Relaxed structures: In2GaP2As

In In2GaP2As, every In atom was replaced by Al or Sb. Each began in the structure of In2GaP2As, and the atoms and the lattice relaxed within its symmetry.

In2GaP2As (Imm2), relaxed in r2SCAN (VASP):
{"group": "Imm2", "cell": {"a": 4.099, "b": 4.116, "c": 17.566}, "sites": [["As", "2b", 0, 0.5, 0.2589], ["Ga", "2a", 0, 0, 0.3368], ["In", "2a", 0, 0, 0.6669], ["In", "2a", 0, 0, 0.9958], ["P", "2b", 0, 0.5, 0.5816], ["P", "2b", 0, 0.5, 0.9099]]}

In2GaP2As (Imm2), relaxed in LDA (GPAW):
{"group": "Imm2", "cell": {"a": 4.056, "b": 4.069, "c": 17.33}, "sites": [["As", "2a", 0, 0, 0.258], ["Ga", "2b", 0, 0.5, 0.3368], ["In", "2b", 0, 0.5, 0.6665], ["In", "2b", 0, 0.5, 0.9962], ["P", "2a", 0, 0, 0.5816], ["P", "2a", 0, 0, 0.9108]]}

In2GaP2As (Imm2), relaxed in WC (SIESTA):
{"group": "Imm2", "cell": {"a": 4.11, "b": 4.127, "c": 17.584}, "sites": [["As", "2b", 0, 0.5, 0.2587], ["Ga", "2a", 0, 0, 0.3369], ["In", "2a", 0, 0, 0.6667], ["In", "2a", 0, 0, 0.9959], ["P", "2b", 0, 0.5, 0.5816], ["P", "2b", 0, 0.5, 0.9102]]}

Al2GaP2As (Imm2), relaxed in WC (SIESTA):
{"group": "Imm2", "cell": {"a": 3.932, "b": 3.932, "c": 16.653}, "sites": [["Al", "2b", 0, 0.5, 0.0002], ["Al", "2b", 0, 0.5, 0.3373], ["As", "2a", 0, 0, 0.2501], ["Ga", "2b", 0, 0.5, 0.6626], ["P", "2a", 0, 0, 0.5811], ["P", "2a", 0, 0, 0.9187]]}

Sb2GaP2As (Imm2), unstable to distortion according to a learned potential, relaxed in r2SCAN (VASP):
{"group": "Imm2", "cell": {"a": 3.883, "b": 3.923, "c": 20.728}, "sites": [["As", "2b", 0, 0.5, 0.2668], ["Ga", "2a", 0, 0, 0.3372], ["P", "2b", 0, 0.5, 0.581], ["P", "2b", 0, 0.5, 0.902], ["Sb", "2a", 0, 0, 0.674], ["Sb", "2a", 0, 0, 0.989]]}

Sb2GaP2As (Imm2), unstable to distortion according to a learned potential, relaxed in PBEsol (VASP):
{"group": "Imm2", "cell": {"a": 3.848, "b": 3.882, "c": 20.704}, "sites": [["As", "2b", 0, 0.5, 0.2662], ["Ga", "2a", 0, 0, 0.3374], ["P", "2b", 0, 0.5, 0.5812], ["P", "2b", 0, 0.5, 0.9025], ["Sb", "2a", 0, 0, 0.6731], ["Sb", "2a", 0, 0, 0.9896]]}

Sb2GaP2As (Imm2), unstable to distortion according to a learned potential, relaxed in WC (SIESTA):
{"group": "Imm2", "cell": {"a": 3.879, "b": 3.909, "c": 20.876}, "sites": [["As", "2b", 0, 0.5, 0.2662], ["Ga", "2a", 0, 0, 0.3373], ["P", "2b", 0, 0.5, 0.5815], ["P", "2b", 0, 0.5, 0.9025], ["Sb", "2a", 0, 0, 0.673], ["Sb", "2a", 0, 0, 0.9896]]}

Sb2GaP2As (Imm2), held on the lattice of In2GaP2As, relaxed in r2SCAN (VASP):
{"group": "Imm2", "cell": {"a": 4.101, "b": 4.118, "c": 17.544}, "sites": [["As", "2a", 0, 0, 0.2727], ["Ga", "2b", 0, 0.5, 0.342], ["P", "2a", 0, 0, 0.5729], ["P", "2a", 0, 0, 0.9035], ["Sb", "2b", 0, 0.5, 0.6737], ["Sb", "2b", 0, 0.5, 0.9853]]}

Sb2GaP2As (Imm2), held on the lattice of In2GaP2As, relaxed in PBEsol (VASP):
{"group": "Imm2", "cell": {"a": 4.089, "b": 4.107, "c": 17.463}, "sites": [["As", "2b", 0, 0.5, 0.2715], ["Ga", "2a", 0, 0, 0.3414], ["P", "2b", 0, 0.5, 0.5767], ["P", "2b", 0, 0.5, 0.9021], ["Sb", "2a", 0, 0, 0.6721], ["Sb", "2a", 0, 0, 0.9862]]}

Sb2GaP2As (Imm2), held on the lattice of In2GaP2As, relaxed in WC (SIESTA):
{"group": "Imm2", "cell": {"a": 4.113, "b": 4.13, "c": 17.553}, "sites": [["As", "2a", 0, 0, 0.272], ["Ga", "2b", 0, 0.5, 0.3416], ["P", "2a", 0, 0, 0.5762], ["P", "2a", 0, 0, 0.9021], ["Sb", "2b", 0, 0.5, 0.6721], ["Sb", "2b", 0, 0.5, 0.9859]]}
